Relaxed structures: GeSi3O8

In GeSi3O8, every Ge atom was replaced by Zr or Sn. Each began in the structure of GeSi3O8, and the atoms and the lattice relaxed within its symmetry.

ZrSi3O8 (C2), relaxed in PBEsol (Quantum ESPRESSO):
{"group": "C2", "cell": {"a": 7.452, "b": 7.618, "c": 7.528, "beta": 90.08}, "sites": [["O", "4c", 0.0706, 0.8614, 0.789], ["O", "4c", 0.1084, 0.3992, 0.364], ["O", "4c", 0.1444, 0.1515, 0.6036], ["O", "4c", 0.198, 0.5867, 0.0857], ["Si", "2b", 0, 0.2733, 0.5], ["Si", "4c", 0.2253, 0.9995, 0.7316], ["Zr", "2a", 0, 0.7298, 0]]}

SnSi3O8 (C2), relaxed in PBEsol (Quantum ESPRESSO):
{"group": "C2", "cell": {"a": 7.192, "b": 7.15, "c": 7.216, "beta": 90.4}, "sites": [["O", "4c", 0.0436, 0.8286, 0.7694], ["O", "4c", 0.0759, 0.1848, 0.6705], ["O", "4c", 0.164, 0.4462, 0.4246], ["O", "4c", 0.2099, 0.536, 0.0629], ["Si", "2b", 0, 0.3118, 0.5], ["Si", "4c", 0.1894, 0, 0.7366], ["Sn", "2a", 0, 0.6968, 0]]}

SnSi3O8 (C2), held on the lattice of GeSi3O8, relaxed in PBEsol (Quantum ESPRESSO):
{"group": "C2", "cell": {"a": 7.095, "b": 7.09, "c": 6.989, "beta": 90.27}, "sites": [["O", "4c", 0.0348, 0.8245, 0.762], ["O", "4c", 0.0649, 0.1901, 0.6802], ["O", "4c", 0.1712, 0.4553, 0.4339], ["O", "4c", 0.2151, 0.5262, 0.0564], ["Si", "2b", 0, 0.3194, 0.5], ["Si", "4c", 0.1807, 0.0001, 0.7363], ["Sn", "2a", 0, 0.6884, 0]]}
